CoIn2GeO6 (R3)

The starting structure is a calculated one from the Alexandria database (agm004947210).

The geometry is from r2SCAN (VASP, 520 eV cutoff) under symmetry constraints. Single-point runs followed with the hybrid HSE06 (VASP). Values from PBEsol (VASP) follow a separate relaxation.

Computing times, on virtual CPUs of a shared Intel Xeon server
Method | k-points | One run
r2SCAN (VASP) | 7×7×7 | not given
r2SCAN (GPAW) | 7×7×7 | 9.2 min on 8 CPUs
PBEsol (VASP) | 7×7×7 | not given
rMS-RPBEl (VASP) | 7×7×7 | not given
HSE06 (VASP) | 4×4×4 | not given
PBEsol+DMFT (w2dynamics) | 8×8×8 | not given
One run is the wall time to compute the 10-atom cell from scratch, at fixed geometry with those k-points, plus any analysis of its bands, orbitals and charges, which differs between methods. DMFT's k-points and times are for primitive cells, which can have fewer atoms, and one run covers its bands and all the iterations of its loop.

The density of states is a broadened average over interpolated bands, and can be 20% or more from the value at the Fermi level itself. The spins were started parallel, and another order may lie lower.

{"space_group": "R3 (No. 146, hexagonal axes)", "abc_angstrom": [5.275, 5.275, 13.876], "angles": [90, 90, 120], "sites": [["O", "9b", 0.0375, 0.643, 0.2691], ["O", "9b", 0.0482, 0.3379, 0.1096], ["Co", "3a", 0, 0, 0.0001], ["Ge", "3a", 0, 0, 0.5109], ["In", "3a", 0, 0, 0.2193], ["In", "3a", 0, 0, 0.7241]]}

At 0 K, the machine-learned potential CHGNet 0.3.0 finds no imaginary vibration in a supercell of 80 atoms.

Property | r2SCAN | HSE06 | PBEsol
Band gap (eV) | 0.75 | 2.50 | 0.00
Formation energy (eV/atom) | −1.704 | n/a | −1.461
Spin moment per atom (μB) | 0.30 | 0.30 | 0.30
Volume per atom (Å³) | 11.14 | n/a | 11.06
Density of states at E_F (states/eV per atom) | n/a | n/a | 0.31

In r2SCAN the valence edge is mainly Co d; the conduction edge is mainly In s and O s. In GPAW, r2SCAN gives a band gap of 0.61 eV. Dynamical mean-field theory (PBEsol+DMFT in w2dynamics; U = 8.1 eV and J = 0.88 eV on Co d; a static U of 8 eV on O p) describes the paramagnet at 600 K. Such results depend on U and J, and a gap is typically 0.6 eV off. The paramagnet is an insulator, whose gap is set by a wide band with few states. It has a gap of about 1.9 eV and unscreened d moments of up to 2.9 μB.